Crystal record: Sn4ZrSe9Te (P3m1)

This crystal was modelled from Hf4ZrSe9Te (P3m1; itself made from HfSe2 by substitution) by replacing Hf by Sn.

Method
We optimised the atoms and lattice with plane-wave PBE+D3(BJ) in GPAW, keeping the symmetry. We then ran r2SCAN+rVV10 (VASP) on the result.

Computing times, on virtual CPUs of a shared server
Method | k-points | One run
PBE+D3(BJ) (GPAW) | 9×9×1 | 2.2 min on 8 CPUs
r2SCAN+rVV10 (VASP) | 9×9×1 | not given
One run is the wall time to compute the 15-atom cell from scratch, at fixed geometry with those k-points, plus any analysis of its bands, orbitals and charges, which differs between methods.

The density of states is a broadened average over interpolated bands, and can be 20% or more from the value at the Fermi level itself.

Structure
The crystal is trigonal, P3m1 (No. 156), with a = 3.827 Å, c = 30.448 Å. Its sites are Se 1a (0, 0, 0.8516), 1b (1/3, 2/3, 0.9442), 1a (0, 0, 0.6546), 1b (1/3, 2/3, 0.7468), 1a (0, 0, 0.4567), 1b (1/3, 2/3, 0.5499), 1b (1/3, 2/3, 0.3543), 1a (0, 0, 0.0492), 1b (1/3, 2/3, 0.1406); Zr 1c (2/3, 1/3, 0.4057); Te 1a (0, 0, 0.2555); Sn 1c (2/3, 1/3, 0.9966), 1c (2/3, 1/3, 0.7992), 1c (2/3, 1/3, 0.6022), 1c (2/3, 1/3, 0.1929).

Properties
Property | PBE+D3(BJ) | r2SCAN+rVV10
Formation energy (eV/atom) | −0.533 | n/a
Volume per atom (Å³) | 25.74 | n/a
Density of states within 0.4 eV of E_F (states/eV per atom) | 0.17 | 0.12

It has no band gap in PBE+D3(BJ), and the states at the Fermi level are mainly Te p and Se p.